Relaxed structures: Ni2Cu3

Biaxial strain was applied to Ni2Cu3 in the (001) plane. Positive strain is tensile. Indices refer to the conventional cell of the ordered crystal (C2/m). On the cubic axes of the simpler crystal in which Ni and Cu aren't told apart, (001) is of the type {210}. The atoms and the rest of the lattice relaxed, so that the only stress is the imposed one.

Ni2Cu3 (C2/m), -2.4% biaxial strain in the (001) plane, relaxed in PBE (VASP):
{"group": "C2/m", "cell": {"a": 7.765, "b": 3.505, "c": 5.597, "beta": 132.6}, "sites": [["Cu", "2b", 0, 0.5, 0], ["Cu", "4i", 0.0983, 0, 0.798], ["Ni", "4i", 0.1976, 0.5, 0.5949]]}

Ni2Cu3 (C2/m), -1.2% biaxial strain in the (001) plane, relaxed in PBE (VASP):
{"group": "C2/m", "cell": {"a": 7.86, "b": 3.548, "c": 5.61, "beta": 133.56}, "sites": [["Cu", "2b", 0, 0.5, 0], ["Cu", "4i", 0.0982, 0, 0.7982], ["Ni", "4i", 0.1979, 0.5, 0.5955]]}

Ni2Cu3 (C2/m), +1.2% biaxial strain in the (001) plane, relaxed in PBE (VASP):
{"group": "C2/m", "cell": {"a": 7.921, "b": 3.634, "c": 5.623, "beta": 134.29}, "sites": [["Cu", "2b", 0, 0.5, 0], ["Cu", "4i", 0.2002, 0.5, 0.602], ["Ni", "4i", 0.1019, 0, 0.8002]]}

Ni2Cu3 (C2/m), +2.4% biaxial strain in the (001) plane, relaxed in PBE (VASP):
{"group": "C2/m", "cell": {"a": 7.813, "b": 3.677, "c": 5.566, "beta": 132.98}, "sites": [["Cu", "2b", 0, 0.5, 0], ["Cu", "4i", 0.2003, 0.5, 0.6021], ["Ni", "4i", 0.1017, 0, 0.8002]]}

Ni2Cu3 (C2/m), +2.4% biaxial strain in the (001) plane, other dimensions held, relaxed in PBE (VASP):
{"group": "C2/m", "cell": {"a": 8.025, "b": 3.677, "c": 5.701, "beta": 134.4}, "sites": [["Cu", "2b", 0, 0.5, 0], ["Cu", "4i", 0.0978, 0, 0.3975], ["Ni", "4i", 0.1982, 0.5, 0.8003]]}
